Relaxed structures: LiSi2N3

In LiSi2N3, one Si atom in 12 was replaced by Ga, In or Sb. All runs used one cell of 36 atoms, in which the atoms and the lattice relaxed.

LiSi2N3 (Cmc21), relaxed in PBE (VASP):
{"group": "Cmc2_1", "cell": {"a": 9.266, "b": 5.324, "c": 4.812}, "sites": [["Li", "4a", 0, 0.1589, 0.9977], ["N", "4a", 0, 0.2248, 0.5667], ["N", "8b", 0.1979, 0.3604, 0.1255], ["Si", "8b", 0.1657, 0.3367, 0.4872]]}

Ga substituting for Si in LiSi2N3 (Cmc21), 1 in 12, relaxed in PBE (VASP):
36
Lattice="-0.0021 -5.3655 -4.8428 -4.6583 2.6803 -4.8421 4.6574 2.6822 -4.8402" pbc="T T T"
N 0.144 1.6 -11.725
N -1.846 -0.874 -11.457
N 1.843 -0.743 -11.519
Si -1.558 -0.899 -9.751
Si 1.552 -0.883 -9.774
Li 0.002 1.854 -9.641
N 0.004 -1.457 -9.371
N -0.017 3.91 -9.382
N 2.821 -1.932 -9.22
N -2.791 -1.966 -9.055
N -1.882 0.722 -9.079
N 1.852 0.727 -9.078
Si -3.054 -1.796 -7.314
Li 0.038 -1.835 -7.272
Ga 3.141 -1.791 -7.325
Si -1.556 0.866 -7.335
Si 1.512 0.87 -7.33
Li -0.04 3.561 -7.271
N -0.005 -3.92 -6.98
N -0.027 1.532 -7.02
N -1.763 -0.761 -6.652
N 2.784 1.918 -6.676
N 1.711 -0.695 -6.612
N -2.83 1.894 -6.647
Li -0.012 -3.547 -4.856
Si -1.547 -0.886 -4.893
Si 1.523 -0.866 -4.896
Si -3.118 1.796 -4.899
Si 3.089 1.811 -4.927
Li 0.004 1.849 -4.824
N -0.012 -1.475 -4.48
N -1.868 0.727 -4.231
N 1.853 0.738 -4.215
Si 1.555 0.845 -2.469
Si -1.559 0.859 -2.481
Li 0.008 -1.806 -2.379

In substituting for Si in LiSi2N3 (Cmc21), 1 in 12, relaxed in PBE (VASP):
36
Lattice="-0.0192 -5.3932 -4.8804 -4.6995 2.6853 -4.8865 4.6895 2.7018 -4.8677" pbc="T T T"
N 0.303 1.723 -11.691
N 1.832 -0.741 -11.623
N -1.904 -0.982 -11.507
Si 1.524 -0.882 -9.882
Si -1.605 -0.932 -9.813
Li 0.011 1.895 -9.633
N -0.02 -1.454 -9.453
N 2.808 -1.943 -9.412
N -0.046 3.969 -9.441
N -1.943 0.704 -9.151
N -2.828 -1.997 -9.105
N 1.865 0.709 -9.141
Si -3.02 -1.796 -7.359
Li 0.028 -1.84 -7.36
In 3.229 -1.757 -7.374
Si -1.584 0.857 -7.399
Si 1.478 0.883 -7.393
Li -0.07 3.574 -7.338
N -0.035 -3.975 -7.063
N -0.06 1.572 -7.145
N -1.705 -0.782 -6.703
N -2.869 1.868 -6.688
N 2.774 1.906 -6.74
N 1.593 -0.656 -6.618
Li -0.026 -3.56 -4.995
Si 3.089 1.805 -4.988
Si -1.563 -0.904 -4.925
Si 1.491 -0.869 -4.906
Si -3.16 1.792 -4.93
Li -0.007 1.864 -4.839
N -0.036 -1.487 -4.466
N -1.915 0.707 -4.262
N 1.866 0.734 -4.229
Si -1.588 0.841 -2.506
Si 1.553 0.814 -2.48
Li 0.032 -1.768 -2.385

Sb substituting for Si in LiSi2N3 (Cmc21), 1 in 12, spin-polarized, relaxed in PBE (VASP):
36
Lattice="-0.0756 -5.3717 -4.8961 -4.7375 2.6616 -4.9418 4.656 2.702 -4.8413" pbc="T T T"
N 1.709 -0.734 -11.654
N -2.058 -0.896 -11.558
N 0.216 1.716 -11.531
Si 1.376 -0.862 -9.919
Si -1.721 -0.913 -9.836
Li -0.054 1.888 -9.573
N -0.153 -1.451 -9.495
N 2.599 -1.977 -9.444
N -0.139 3.98 -9.428
N -2.009 0.71 -9.167
N -2.963 -1.961 -9.146
N 1.803 0.691 -9.149
Si -3.096 -1.781 -7.38
Li -0.048 -1.845 -7.423
Sb 3.276 -1.741 -7.444
Si -1.625 0.855 -7.416
Si 1.455 0.87 -7.414
Li -0.106 3.537 -7.356
N -0.128 -3.951 -7.087
N -0.088 1.521 -7.114
N 2.755 1.881 -6.759
N -1.765 -0.789 -6.74
N -2.91 1.884 -6.717
N 1.659 -0.707 -6.648
Li -0.092 -3.527 -5.076
Si -1.602 -0.912 -4.961
Si -3.217 1.792 -4.955
Si 3.044 1.774 -5.005
Si 1.465 -0.885 -4.898
Li -0.051 1.852 -4.918
N -0.07 -1.491 -4.507
N -1.96 0.705 -4.297
N 1.824 0.719 -4.239
Si -1.614 0.832 -2.545
Si 1.513 0.827 -2.489
Li 0.037 -1.751 -2.433
